Relaxed structures: VCdI4

One point defect at a time was put into a sheet of VCdI4: V vacancy; V-on-I antisite (next to 1 Cd and 2 V); Cd vacancy. The perfect cell has 36 atoms. Its lattice was held, and the atoms relaxed.

A sheet of VCdI4, spin-polarized, relaxed in r2SCAN:
36
Lattice="12.5822 7.3136 0 -12.5822 7.3136 0 0 0 16.35" pbc="T T F"
I -6.291 5.989 6.497
I -2.097 5.989 6.497
I 2.097 5.989 6.497
I 6.291 5.989 6.497
I -2.097 13.303 6.497
I 2.097 13.303 6.497
I -4.194 2.525 6.557
I 0 2.525 6.557
I 4.194 2.525 6.557
I -4.194 9.838 6.557
I 0 9.838 6.557
I 4.194 9.838 6.557
Cd 0 0 8.175
V -6.291 3.657 8.175
V -2.097 3.657 8.175
V 2.097 3.657 8.175
V 6.291 3.657 8.175
Cd -8.388 7.314 8.175
Cd -4.194 7.314 8.175
Cd 0 7.314 8.175
Cd 4.194 7.314 8.175
Cd 8.388 7.314 8.175
V -2.097 10.97 8.175
V 2.097 10.97 8.175
I -4.194 4.789 9.793
I 0 4.789 9.793
I 4.194 4.789 9.793
I -4.194 12.103 9.793
I 0 12.103 9.793
I 4.194 12.103 9.793
I -2.097 1.325 9.853
I 2.097 1.325 9.853
I -6.291 8.638 9.853
I -2.097 8.638 9.853
I 2.097 8.638 9.853
I 6.291 8.638 9.853

A sheet of VCdI4, spin-polarized, relaxed in PBEsol:
36
Lattice="12.3387 7.2276 0 -12.3387 7.2276 0 0 0 16.35" pbc="T T F"
I -6.169 5.873 6.529
I -2.056 5.873 6.529
I 2.056 5.873 6.529
I 6.169 5.873 6.529
I -2.056 13.1 6.529
I 2.056 13.1 6.529
I -4.113 2.522 6.608
I 0 2.522 6.608
I 4.113 2.522 6.608
I -4.113 9.749 6.608
I 0 9.749 6.608
I 4.113 9.749 6.608
Cd 0 0 8.175
V -6.169 3.614 8.175
V -2.056 3.614 8.175
V 2.056 3.614 8.175
V 6.169 3.614 8.175
Cd -8.226 7.228 8.175
Cd -4.113 7.228 8.175
Cd 0 7.228 8.175
Cd 4.113 7.228 8.175
Cd 8.226 7.228 8.175
V -2.056 10.841 8.175
V 2.056 10.841 8.175
I -4.113 4.706 9.742
I 0 4.706 9.742
I 4.113 4.706 9.742
I -4.113 11.934 9.742
I 0 11.934 9.742
I 4.113 11.934 9.742
I -2.056 1.355 9.821
I 2.056 1.355 9.821
I -6.169 8.583 9.821
I -2.056 8.583 9.821
I 2.056 8.583 9.821
I 6.169 8.583 9.821

A neutral V vacancy in a sheet of VCdI4, 36-atom cell, spin-polarized, relaxed in r2SCAN:
35
Lattice="12.5822 7.3136 0 -12.5822 7.3136 0 0 0 16.35" pbc="T T F"
I 2.097 6.093 6.417
I -0.302 2.495 6.501
I -2.134 5.952 6.482
I 6.328 5.952 6.482
I -8.086 9.809 6.501
I 0.013 9.849 6.549
I 4.181 9.849 6.549
I 2.097 13.311 6.494
I -4.234 2.584 6.592
I -6.326 6.017 6.56
I -4.154 9.898 6.592
I -2.062 13.331 6.56
Cd 0.091 7.219 8.128
Cd 4.103 7.219 8.128
Cd 0.091 0.095 8.222
V -2.06 3.657 8.175
V 6.254 3.657 8.175
Cd -4.194 7.314 8.175
Cd 8.388 7.314 8.175
Cd -8.479 7.408 8.222
V -2.032 10.97 8.175
V 2.097 10.97 8.175
V 6.226 10.97 8.175
I -4.234 4.729 9.759
I -0.302 4.818 9.849
I 4.496 4.818 9.849
I -2.062 8.61 9.79
I 6.256 8.61 9.79
I -4.154 12.043 9.759
I 0.013 12.091 9.801
I 4.181 12.091 9.801
I 2.097 1.221 9.933
I -2.134 1.362 9.868
I 2.097 8.63 9.856
I -6.255 8.676 9.868

A neutral V vacancy in a sheet of VCdI4, 36-atom cell, spin-polarized, relaxed in PBEsol:
35
Lattice="12.3387 7.2276 0 -12.3387 7.2276 0 0 0 16.35" pbc="T T F"
I 2.056 6.108 6.334
I -0.283 2.474 6.519
I -2.117 5.85 6.515
I 6.23 5.85 6.515
I -7.943 9.702 6.519
I 2.056 13.093 6.544
I -4.188 2.552 6.608
I -6.227 5.887 6.595
I -4.037 9.78 6.608
I 0.019 9.755 6.616
I 4.094 9.755 6.616
I -1.999 13.114 6.595
Cd 0.099 0.175 8.199
V -2.089 3.614 8.175
Cd 0.099 7.053 8.151
Cd 4.014 7.053 8.151
Cd -4.113 7.228 8.175
Cd 8.226 7.228 8.175
Cd -8.325 7.402 8.199
V -6.137 10.841 8.175
V -1.995 10.841 8.175
V 2.056 10.841 8.175
V 6.108 10.841 8.175
I -4.188 4.676 9.742
I -4.037 11.903 9.742
I 0.019 11.928 9.734
I 4.094 11.928 9.734
I -2.117 1.377 9.835
I -0.283 4.754 9.831
I 4.396 4.754 9.831
I -6.109 8.605 9.835
I -1.999 8.569 9.755
I 2.056 8.59 9.806
I 6.112 8.569 9.755
I -10.282 8.347 10.016

A neutral V-on-I antisite (next to 1 Cd and 2 V) in a sheet of VCdI4, 36-atom cell, spin-polarized, relaxed in r2SCAN (doubtful: the run may have ended in a false, metastable or unconverged electronic or spin state):
36
Lattice="12.5822 7.3136 0 -12.5822 7.3136 0 0 0 16.35" pbc="T T F"
I -6.226 6.001 6.396
I -2.098 6.037 6.402
I 2.098 6.037 6.402
I 6.226 6.001 6.396
I -4.226 2.533 6.539
I 4.226 2.533 6.539
I -4.161 9.931 6.529
I 4.161 9.931 6.529
I -10.505 6.13 6.617
I 10.505 6.13 6.617
I 0 9.99 6.554
I 0 2.671 6.703
Cd -8.215 7.303 8.049
Cd 8.215 7.303 8.049
V -6.31 3.713 8.137
V 6.31 3.713 8.137
V -2.178 3.822 8.129
V 2.178 3.822 8.129
Cd -4.057 7.395 8.072
Cd 4.057 7.395 8.072
V -2.047 10.988 8.188
V 2.047 10.988 8.188
Cd 0 14.609 8.355
Cd 0 6.203 9.004
V 0 3.475 9.428
I -4.24 4.895 9.75
I 4.24 4.895 9.75
I -2.033 8.596 9.811
I 2.033 8.596 9.811
I -6.294 8.68 9.789
I 6.294 8.68 9.789
I -4.184 12.17 9.777
I 4.184 12.17 9.777
I 0 12.128 9.902
I -2.029 1.6 9.991
I 2.029 1.6 9.991

A neutral V-on-I antisite (next to 1 Cd and 2 V) in a sheet of VCdI4, 36-atom cell, spin-polarized, relaxed in PBEsol (doubtful):
36
Lattice="12.3387 7.2276 0 -12.3387 7.2276 0 0 0 16.35" pbc="T T F"
I -2.04 5.95 6.439
I 2.04 5.95 6.439
I -6.103 5.894 6.463
I 6.103 5.894 6.463
I -4.092 2.541 6.62
I 4.092 2.541 6.62
I -4.117 9.837 6.586
I 0 9.849 6.588
I 4.117 9.837 6.586
I -2.047 13.188 6.621
I 2.047 13.188 6.621
I 0 2.634 6.728
Cd -8.101 7.229 8.075
Cd 8.101 7.229 8.075
Cd -4.014 7.317 8.087
Cd 4.014 7.317 8.087
V -6.148 3.674 8.159
V 6.148 3.674 8.159
V -2.048 3.835 8.204
V 2.048 3.835 8.204
V -2.02 10.843 8.173
V 2.02 10.843 8.173
Cd 0 14.442 8.302
Cd 0 6.13 8.885
V 0 3.427 9.293
I -4.129 4.839 9.735
I 4.129 4.839 9.735
I -4.106 11.977 9.724
I 4.106 11.977 9.724
I -1.972 8.518 9.751
I 1.972 8.518 9.751
I -6.191 8.629 9.78
I 6.191 8.629 9.78
I 0 11.938 9.802
I -2.003 1.614 9.936
I 2.003 1.614 9.936

A neutral Cd vacancy in a sheet of VCdI4, 36-atom cell, spin-polarized, relaxed in r2SCAN:
35
Lattice="12.5822 7.3136 0 -12.5822 7.3136 0 0 0 16.35" pbc="T T F"
I -4.173 2.55 6.546
I 4.173 2.55 6.546
I -6.326 5.993 6.526
I -2.109 5.975 6.539
I 2.109 5.975 6.539
I 6.326 5.993 6.526
I 0 9.849 6.535
I -2.113 13.227 6.492
I 2.113 13.227 6.492
I 0 2.621 6.63
I -4.172 9.849 6.576
I 4.172 9.849 6.576
V -2.054 3.595 8.181
V 2.054 3.595 8.181
V -6.291 3.657 8.175
V 6.291 3.657 8.175
Cd -8.57 7.314 8.175
Cd -4.258 7.314 8.175
Cd 0 7.314 8.175
Cd 4.258 7.314 8.175
Cd 8.57 7.314 8.175
V -2.054 11.032 8.169
V 2.054 11.032 8.169
I 0 12.006 9.72
I -4.172 4.779 9.774
I 0 4.778 9.815
I 4.172 4.779 9.774
I -6.326 8.634 9.824
I 6.326 8.634 9.824
I -2.109 8.652 9.811
I 2.109 8.652 9.811
I -4.173 12.077 9.804
I 4.173 12.077 9.804
I -2.113 1.4 9.858
I 2.113 1.4 9.858

A neutral Cd vacancy in a sheet of VCdI4, 36-atom cell, spin-polarized, relaxed in PBEsol:
35
Lattice="12.3387 7.2276 0 -12.3387 7.2276 0 0 0 16.35" pbc="T T F"
I -2.044 13.044 6.516
I 2.044 13.044 6.516
I -4.105 2.548 6.598
I 4.105 2.548 6.598
I -6.219 5.88 6.568
I -2.073 5.874 6.56
I 2.073 5.874 6.56
I 6.219 5.88 6.568
I -4.108 9.756 6.616
I 0 9.754 6.592
I 4.108 9.756 6.616
I 0 2.586 6.655
V -6.169 3.614 8.175
V -2.023 3.568 8.176
V 2.023 3.568 8.176
V 6.169 3.614 8.175
Cd -8.439 7.228 8.175
Cd -4.166 7.228 8.175
Cd 0 7.228 8.175
Cd 4.166 7.228 8.175
Cd 8.439 7.228 8.175
V -2.023 10.887 8.174
V 2.023 10.887 8.174
I -4.108 4.699 9.734
I 4.108 4.699 9.734
I 0 11.869 9.695
I -2.044 1.412 9.834
I 2.044 1.412 9.834
I 0 4.701 9.758
I -6.219 8.575 9.782
I -2.073 8.581 9.79
I 2.073 8.581 9.79
I 6.219 8.575 9.782
I -4.105 11.907 9.752
I 4.105 11.907 9.752
